Relaxed structures: GaAl3N4

In GaAl3N4, one Al atom in 12 (site 1 of 3) was replaced by Mg, Si or Cd. All runs used one cell of 32 atoms, in which the atoms and the lattice relaxed.

Mg substituting for Al (site 1 of 3) in GaAl3N4 (Pm), 1 in 12, relaxed in r2SCAN:
32
Lattice="-5.4574 -5.0452 0 -5.4595 5.0407 0 -0.001 5.0429 -6.2766" pbc="T T T"
Al -4.533 2.509 -6.255
N -4.512 4.417 -6.264
Ga -0.896 5.048 -6.266
Ga -6.357 5.058 -6.274
N -6.383 7.024 -6.276
N -6.292 1.921 -6.165
N -3.623 1.903 -4.692
Al -7.284 2.509 -4.71
Al -1.826 2.512 -4.705
N -7.321 4.408 -4.714
N -1.862 4.41 -4.701
Al -9.099 5.038 -4.71
Al -3.64 5.04 -4.705
N -3.624 6.946 -4.723
N -4.511 -0.626 -3.151
N -0.833 1.924 -3.25
Al -9.991 2.506 -3.16
Ga -6.356 0.015 -3.141
N -6.382 1.981 -3.139
Al -4.555 2.504 -3.13
N -4.505 4.418 -3.137
Ga -6.355 5.046 -3.149
N -7.314 -0.5 -1.569
Al -9.105 0.007 -1.569
Al -3.665 -0.001 -1.569
N -9.112 1.925 -1.569
N -3.776 1.863 -1.569
Al -7.3 2.51 -1.569
Mg -1.837 2.485 -1.569
N -7.324 4.425 -1.569
N -9.963 -0.628 -0.001
Al -4.555 2.504 -0.008

Mg substituting for Al (site 1 of 3) in GaAl3N4 (Pm), 1 in 12, relaxed in PBEsol:
32
Lattice="-5.4637 -5.046 0 -5.4669 5.0426 0 -0.0016 5.0443 -6.2912" pbc="T T T"
Al -4.539 2.508 -6.27
N -4.52 4.421 -6.278
Ga -0.9 5.049 -6.281
Ga -6.367 5.059 -6.288
N -6.391 7.024 -6.289
N -6.302 1.922 -6.183
N -3.628 1.907 -4.703
Al -7.292 2.51 -4.722
Al -1.826 2.511 -4.715
N -7.328 4.412 -4.725
N -1.862 4.414 -4.712
Al -9.111 5.039 -4.722
Al -3.646 5.041 -4.715
N -3.63 6.951 -4.734
N -0.837 1.923 -3.254
N -4.519 -0.623 -3.159
Al -10.004 2.506 -3.167
Ga -6.365 5.047 -3.156
Ga -6.365 0.015 -3.149
N -6.39 1.98 -3.147
Al -4.561 2.504 -3.139
N -4.514 4.421 -3.144
N -7.321 -0.494 -1.573
Al -9.118 0.008 -1.573
Al -3.668 -0.004 -1.573
N -9.124 1.93 -1.573
N -3.78 1.865 -1.573
Al -7.306 2.507 -1.573
Mg -1.838 2.489 -1.573
N -7.33 4.427 -1.573
N -9.978 -0.625 -0.001
Al -4.561 2.504 -0.006

Si substituting for Al (site 1 of 3) in GaAl3N4 (Pm), 1 in 12, relaxed in r2SCAN:
32
Lattice="-5.3959 -5.0686 0 -5.406 5.0728 0 -0.0051 5.0707 -6.2395" pbc="T T T"
Ga -6.296 5.08 -6.232
N -6.291 7.05 -6.231
Al -4.483 7.615 -6.222
N -3.624 1.905 -4.696
Al -7.236 2.559 -4.682
Al -1.835 2.557 -4.677
N -7.247 4.447 -4.677
N -1.846 4.445 -4.682
Al -9.012 5.074 -4.682
Al -3.611 5.072 -4.677
N -3.629 6.976 -4.664
N -4.45 -0.629 -3.113
Ga -6.29 0.01 -3.128
N -6.286 1.98 -3.128
Al -9.892 2.541 -3.099
Al -4.478 2.545 -3.137
N -4.458 4.44 -3.118
Ga -6.306 5.073 -3.108
N -0.961 2.024 -3.023
N -7.25 -0.728 -1.56
Al -9.011 -0.009 -1.56
Al -3.587 -0.012 -1.56
N -8.997 1.891 -1.56
N -3.506 1.932 -1.56
Al -7.205 2.54 -1.56
Si -1.83 2.567 -1.56
N -7.246 4.422 -1.56
N -6.357 -3.044 -0.096
Al -4.486 -2.532 -0.021
N -9.854 -0.629 -0.001
N -4.45 -0.629 -0.006
Ga -0.9 0 -0.012

Si substituting for Al (site 1 of 3) in GaAl3N4 (Pm), 1 in 12, relaxed in PBEsol:
32
Lattice="-5.4027 -5.0756 0 -5.4086 5.0753 0 -0.003 5.0755 -6.2467" pbc="T T T"
Ga -6.302 5.081 -6.24
N -6.293 7.048 -6.241
Al -4.483 7.621 -6.232
N -3.624 1.907 -4.7
Al -7.239 2.555 -4.685
Al -1.834 2.556 -4.685
N -7.249 4.448 -4.682
N -1.844 4.448 -4.688
Al -9.018 5.077 -4.687
Al -3.613 5.077 -4.684
N -3.627 6.983 -4.67
N -4.459 -0.628 -3.116
Ga -6.299 0.006 -3.13
N -6.29 1.972 -3.129
Al -9.898 2.54 -3.103
Al -4.48 2.546 -3.139
N -4.466 4.447 -3.123
Ga -6.312 5.077 -3.112
N -0.958 2.019 -3.029
N -7.254 -0.734 -1.562
Al -9.019 -0.012 -1.562
Al -3.591 -0.01 -1.562
N -9.002 1.889 -1.562
N -3.506 1.936 -1.562
Al -7.211 2.54 -1.562
Si -1.827 2.565 -1.562
N -7.247 4.427 -1.562
N -6.361 -3.056 -0.095
Al -4.489 -2.535 -0.02
N -9.869 -0.629 0
N -4.459 -0.628 -0.008
Ga -0.903 0.002 -0.011

Cd substituting for Al (site 1 of 3) in GaAl3N4 (Pm), 1 in 12, spin-polarized, relaxed in r2SCAN:
32
Lattice="-5.478 -5.0623 0 -5.4818 5.0596 0 -0.0019 5.061 -6.3225" pbc="T T T"
Al -4.527 2.517 -6.278
N -4.53 4.425 -6.301
Ga -0.903 5.04 -6.3
Ga -6.361 5.1 -6.271
Al -4.593 7.577 -6.317
N -6.257 1.896 -6.113
Al -1.834 2.522 -4.751
N -7.351 4.415 -4.755
N -3.628 6.964 -4.772
N -3.626 1.903 -4.712
Al -7.314 2.521 -4.733
N -1.871 4.416 -4.728
Al -9.127 5.055 -4.747
Al -3.647 5.057 -4.737
N -6.259 6.957 -3.371
N -4.528 -0.636 -3.183
Ga -6.359 0.039 -3.212
N -6.426 2 -3.155
Al -10.007 2.516 -3.206
Al -4.591 2.516 -3.167
N -4.516 4.426 -3.159
Ga -6.383 5.039 -3.184
N -7.336 -0.347 -1.581
Al -9.194 0.031 -1.581
Al -3.697 -0.024 -1.581
N -3.91 1.836 -1.581
N -9.153 1.941 -1.581
Al -7.327 2.534 -1.581
Cd -1.839 2.463 -1.581
N -7.358 4.456 -1.581
N -9.994 -0.636 -0.002
N -6.426 2 -0.007

Cd substituting for Al (site 1 of 3) in GaAl3N4 (Pm), 1 in 12, spin-polarized, relaxed in PBEsol:
32
Lattice="-5.484 -5.0693 0 -5.4885 5.0673 0 -0.0022 5.0683 -6.3192" pbc="T T T"
Al -4.533 2.524 -6.281
N -4.538 4.434 -6.297
Ga -0.903 5.043 -6.303
Ga -6.373 5.108 -6.282
N -6.431 7.07 -6.318
Al -4.597 7.59 -6.313
N -6.27 1.894 -6.124
N -7.357 4.426 -4.753
N -3.636 6.977 -4.767
N -3.633 1.909 -4.712
Al -7.327 2.527 -4.735
Al -1.841 2.528 -4.743
N -1.871 4.427 -4.725
Al -9.14 5.064 -4.745
Al -3.654 5.065 -4.734
N -6.272 6.962 -3.355
N -4.536 -0.635 -3.182
Ga -6.371 0.039 -3.197
N -6.429 2.002 -3.161
Al -10.019 2.523 -3.198
Al -4.595 2.521 -3.166
N -4.523 4.435 -3.156
Ga -6.39 5.042 -3.176
N -7.339 -0.365 -1.58
Al -9.184 0.03 -1.58
Al -3.696 -0.026 -1.58
N -3.907 1.837 -1.58
N -9.165 1.948 -1.58
Al -7.336 2.525 -1.58
Cd -1.853 2.498 -1.58
N -7.364 4.451 -1.58
N -10.007 -0.634 -0.003
